Crystal record: Mg2ZrAg (I4/mmm)

This crystal was derived from Mg2ZrCu (I4/mmm) by replacing Cu by Ag.

The geometry is from r2SCAN (VASP, 500 eV cutoff) under symmetry constraints. Single-point runs followed with the hybrid HSE06 (VASP). Values from the machine-learned potential PET-OMat-S follow a separate relaxation.

Computing times, on virtual CPUs of a shared Intel Xeon server
Method | k-points | One run
r2SCAN (VASP) | 9×9×9 | 3.2 min on 4 CPUs
HSE06 (VASP) | 8×8×8 | 21 min on 16 CPUs
PET-OMat-S | n/a | under 1 s on 1 CPU
One run is the wall time to compute the 8-atom cell from scratch, at fixed geometry with those k-points, plus any analysis of its bands, orbitals and charges, which differs between methods. HSE06 (VASP) takes its exact exchange from every second k-point along each axis.

The cell's proportions changed by 31% as it relaxed. HSE06 tends to make a metal's bands too wide and its moments too large, so a GGA is often nearer to measurement. The density of states is a broadened average over interpolated bands, and can be 20% or more from the value at the Fermi level itself.

The crystal is tetragonal (I4/mmm). Its primitive cell in POSCAR format:
Mg2ZrAg
1.0
0 -4.9666 0
-4.9666 0 0
2.4833 -2.4833 -6.5751
Mg Ag Zr
4 2 2
Direct
0.5 0 0
0 0.5 0
0.1325 0.8675 0.7349
0.8675 0.1325 0.2651
0.75 0.75 0.5
0.25 0.25 0.5
0.3686 0.6314 0.2628
0.6314 0.3686 0.7372

Property | Method and value
Formation energy (eV/atom) | r2SCAN gives −0.043, PET-OMat-S gives −0.047
Volume per atom (Å³) | r2SCAN gives 20.27, PET-OMat-S gives 20.58
Bulk modulus (GPa) | PET-OMat-S gives 68
Density of states at E_F (states/eV per atom) | r2SCAN gives 0.43, HSE06 gives 0.35

It has no band gap in r2SCAN, and the states at the Fermi level are mainly Zr d. It has none in HSE06 either.

At 0 K, PET-OMat-S finds no imaginary vibration in a supercell of 64 atoms.